Magnetic moments of Li4MnF8 (P2)

The starting structure is Materials Project mp-756952.

VASP relaxed the atoms and the lattice in PBE+U, with PBE PAW potentials (Li_sv, F, Mn_pv), a 520 eV cutoff, Gaussian smearing of 0.05 eV, U = 3.9 eV on Mn d and 5×4×5 k-points along the computed cell's own vectors. r2SCAN was run once at that geometry, with no U, from the same starting spins. The spins are collinear and spin–orbit coupling is left out, so no moment has an orbital part. An atom's moment is the part within a sphere round it, so the atoms' moments needn't add up to the cell's. In a test, such moments on V to Ni lay typically 0.2 to 0.4 μB from measured ordered moments. In a test, a search of spin orders like the one below ended with antiparallel spins for three in four known antiferromagnets, and with parallel ones for seven in eight ferromagnets.

Computing times, on virtual CPUs of a shared Intel Xeon server
Method | k-points | Work | Runs | Total CPU time
PBE+U (VASP) | 5×4×5 | 1 cell of 13 atoms, relaxed | 6 | 3.6 h
r2SCAN (VASP) | 5×4×5 | 1 cell of 13 atoms, fixed geometry | 1 | 38 min
A total includes any relaxation, mostly from another method's geometry, and further runs for band edges, spin states, other properties or references, whose cells and meshes can differ.

The PBE+U formation energy is against the pure elements, each relaxed by the same method but with no U on Mn. It includes the fitted corrections of Wang et al. (2021) that the Materials Project uses: −0.462 eV for each F and −1.668 eV for each Mn. In a test on known compounds, such values lay typically 0.05 eV per atom from measured enthalpies, and over 0.18 in one case of ten. It doesn't show whether the crystal is stable against other compounds.

The crystal is monoclinic (P2). Its 13-atom cell in POSCAR format:
Li4MnF8
1.0
5.1305 0 0.0542
0 6.0358 0
-1.887 0 4.8392
Li F Mn
4 8 1
Direct
0 0.829 0.5
0.5 0.0096 0.5
0.5 0.2066 0
0.5 0.7635 0
0.6986 0.5057 0.2661
0.7002 0.9796 0.2553
0.7107 0.2763 0.7205
0.7307 0.718 0.7097
0.2893 0.2763 0.2795
0.2693 0.718 0.2903
0.2998 0.9796 0.7447
0.3014 0.5057 0.7339
0.5 0.496 0.5

Spin moments in μB, in the same order of atoms:
PBE+U: 0.00 0.00 0.00 0.00 0.00 0.00 0.00 −0.01 0.00 −0.01 0.00 0.00 2.98
r2SCAN: 0.00 0.00 0.00 0.00 0.02 0.00 0.02 0.01 0.02 0.01 0.00 0.02 2.83

Net spin moment of the 13-atom cell: PBE+U gives 3.00 μB, r2SCAN gives 3.00 μB
Formation energy: PBE+U gives −2.942 eV/atom
Volume: PBE+U gives 11.57 Å³ per atom

In PBE+U the state given has parallel spins, and a gap at the computed k-points. Its spins started with sizes of 5 μB on Mn. The crystal was first relaxed from a start with parallel spins, and two other patterns of signs were then tried at that geometry. The first state is the one given. The nearest other had antiparallel spins that cancel, and lay within 1 meV per atom of Mn of it, above or below. So small a difference leaves the true order open. The relaxation kept the symmetry of the atoms and their starting spins. Any distortions of under 0.02 Å were then averaged out.